Relaxed structures: CdSnO2

Hydrostatic pressure was applied to CdSnO2. The atoms and the lattice relaxed at each pressure.

CdSnO2 (Pmm2), relaxed in r2SCAN+D3(BJ):
{"group": "Pmm2", "cell": {"a": 3.797, "b": 11.059, "c": 4.78}, "sites": [["Cd", "1c", 0.5, 0, 0.692], ["Cd", "2g", 0, 0.1637, 0.2072], ["O", "1a", 0, 0, 0.4608], ["O", "1d", 0.5, 0.5, 0.9454], ["O", "2g", 0, 0.3358, 0.9491], ["O", "2h", 0.5, 0.1567, 0.9683], ["Sn", "1b", 0, 0.5, 0.1871], ["Sn", "2h", 0.5, 0.3211, 0.7328]]}

CdSnO2 (Pmm2), relaxed in rVV10:
{"group": "Pmm2", "cell": {"a": 3.879, "b": 11.362, "c": 4.89}, "sites": [["Cd", "1c", 0.5, 0, 0.6812], ["Cd", "2g", 0, 0.1582, 0.189], ["O", "1a", 0, 0, 0.4519], ["O", "1d", 0.5, 0.5, 0.9619], ["O", "2g", 0, 0.3345, 0.9651], ["O", "2h", 0.5, 0.1544, 0.9571], ["Sn", "1b", 0, 0.5, 0.2027], ["Sn", "2h", 0.5, 0.3244, 0.7399]]}

CdSnO2 (Pmm2), at 4 GPa, relaxed in r2SCAN+D3(BJ):
{"group": "Pmm2", "cell": {"a": 3.773, "b": 11.01, "c": 4.511}, "sites": [["Cd", "1c", 0.5, 0, 0.7013], ["Cd", "2g", 0, 0.1698, 0.2232], ["O", "1a", 0, 0, 0.4624], ["O", "1d", 0.5, 0.5, 0.943], ["O", "2g", 0, 0.3382, 0.9395], ["O", "2h", 0.5, 0.1614, 0.9699], ["Sn", "1b", 0, 0.5, 0.1962], ["Sn", "2h", 0.5, 0.3233, 0.7159]]}

CdSnO2 (Pmm2), at 4 GPa, relaxed in rVV10:
{"group": "Pmm2", "cell": {"a": 3.888, "b": 11.196, "c": 4.556}, "sites": [["Cd", "1c", 0.5, 0, 0.697], ["Cd", "2g", 0, 0.1659, 0.2117], ["O", "1a", 0, 0, 0.4669], ["O", "1d", 0.5, 0.5, 0.9508], ["O", "2g", 0, 0.3368, 0.9429], ["O", "2h", 0.5, 0.1601, 0.9714], ["Sn", "1b", 0, 0.5, 0.2033], ["Sn", "2h", 0.5, 0.3243, 0.715]]}

CdSnO2 (Pmm2), at 8 GPa, relaxed in r2SCAN+D3(BJ):
{"group": "Pmm2", "cell": {"a": 3.714, "b": 11.097, "c": 4.32}, "sites": [["Cd", "1c", 0.5, 0, 0.7093], ["Cd", "2g", 0, 0.1732, 0.2348], ["O", "1a", 0, 0, 0.4525], ["O", "1d", 0.5, 0.5, 0.9416], ["O", "2g", 0, 0.3396, 0.9418], ["O", "2h", 0.5, 0.1642, 0.9626], ["Sn", "1b", 0, 0.5, 0.2073], ["Sn", "2h", 0.5, 0.3256, 0.7054]]}

CdSnO2 (Pmm2), at 8 GPa, relaxed in rVV10:
{"group": "Pmm2", "cell": {"a": 3.879, "b": 11.124, "c": 4.345}, "sites": [["Cd", "1c", 0.5, 0, 0.7046], ["Cd", "2g", 0, 0.1698, 0.2239], ["O", "1a", 0, 0, 0.4714], ["O", "1d", 0.5, 0.5, 0.9477], ["O", "2g", 0, 0.338, 0.9333], ["O", "2h", 0.5, 0.1631, 0.9757], ["Sn", "1b", 0, 0.5, 0.2087], ["Sn", "2h", 0.5, 0.3253, 0.7008]]}

CdSnO2 (Pmm2), at 16 GPa, relaxed in r2SCAN+D3(BJ):
{"group": "Pmm2", "cell": {"a": 3.273, "b": 12.863, "c": 3.695}, "sites": [["Cd", "1c", 0.5, 0, 0.7691], ["Cd", "2g", 0, 0.1661, 0.2755], ["O", "1a", 0, 0, 0.2403], ["O", "1d", 0.5, 0.5, 0.0095], ["O", "2g", 0, 0.3241, 0.0733], ["O", "2h", 0.5, 0.1687, 0.7353], ["Sn", "1b", 0, 0.5, 0.3503], ["Sn", "2h", 0.5, 0.3386, 0.7313]]}

CdSnO2 (Pmm2), at 16 GPa, relaxed in rVV10:
{"group": "Pmm2", "cell": {"a": 3.321, "b": 13.606, "c": 3.599}, "sites": [["Cd", "1c", 0.5, 0, 0.7442], ["Cd", "2g", 0, 0.1609, 0.2522], ["O", "1a", 0, 0, 0.2328], ["O", "1d", 0.5, 0.5, 0.009], ["O", "2g", 0, 0.318, 0.1059], ["O", "2h", 0.5, 0.1657, 0.7286], ["Sn", "1b", 0, 0.5, 0.3738], ["Sn", "2h", 0.5, 0.3329, 0.7334]]}
